Relaxed structures: PtNiSi

In PtNiSi, every Pt atom was replaced by Co, Pd or Ir. Each began in the structure of PtNiSi, and the atoms and the lattice relaxed within its symmetry.

CoNiSi (F-43m), spin-polarized, relaxed in LDA (Quantum ESPRESSO):
{"group": "F-43m", "cell": {"a": 5.238}, "sites": [["Co", "4d", 0.25, 0.25, 0.75], ["Ni", "4a", 0, 0, 0], ["Si", "4c", 0.25, 0.25, 0.25]]}

CoNiSi (F-43m), held on the lattice of PtNiSi, spin-polarized, relaxed in LDA (Quantum ESPRESSO):
{"group": "F-43m", "cell": {"a": 5.505}, "sites": [["Co", "4d", 0.25, 0.25, 0.75], ["Ni", "4a", 0, 0, 0], ["Si", "4c", 0.25, 0.25, 0.25]]}
